Relaxed structures: ScTaO4

In ScTaO4, every Sc atom was replaced by Al, Y or La. Each began in the structure of ScTaO4, and the atoms and the lattice relaxed within its symmetry.

ScTaO4 (P-4m2), unstable to distortion according to a learned potential, relaxed in LDA (GPAW):
{"group": "P-4m2", "cell": {"a": 3.447, "c": 5.073}, "sites": [["O", "2g", 0, 0.5, 0.2891], ["O", "2g", 0, 0.5, 0.8163], ["Sc", "1c", 0.5, 0.5, 0.5], ["Ta", "1a", 0, 0, 0]]}

AlTaO4 (P-4m2), unstable to distortion according to a learned potential, relaxed in LDA (GPAW):
{"group": "P-4m2", "cell": {"a": 3.354, "c": 5.057}, "sites": [["Al", "1c", 0.5, 0.5, 0.5], ["O", "2g", 0, 0.5, 0.3259], ["O", "2g", 0, 0.5, 0.8272], ["Ta", "1a", 0, 0, 0]]}

YTaO4 (P-4m2), unstable to distortion according to a learned potential, relaxed in LDA (GPAW):
{"group": "P-4m2", "cell": {"a": 3.519, "c": 5.265}, "sites": [["O", "2g", 0, 0.5, 0.2648], ["O", "2g", 0, 0.5, 0.8172], ["Ta", "1a", 0, 0, 0], ["Y", "1c", 0.5, 0.5, 0.5]]}

LaTaO4 (P-4m2), unstable to distortion according to a learned potential, relaxed in LDA (GPAW):
{"group": "P-4m2", "cell": {"a": 3.57, "c": 5.637}, "sites": [["La", "1c", 0.5, 0.5, 0.5], ["O", "2g", 0, 0.5, 0.2496], ["O", "2g", 0, 0.5, 0.8337], ["Ta", "1a", 0, 0, 0]]}

AlTaO4 (P-4m2), held on the lattice of ScTaO4, relaxed in LDA (GPAW):
{"group": "P-4m2", "cell": {"a": 3.447, "c": 5.073}, "sites": [["Al", "1c", 0.5, 0.5, 0.5], ["O", "2g", 0, 0.5, 0.3289], ["O", "2g", 0, 0.5, 0.8347], ["Ta", "1a", 0, 0, 0]]}
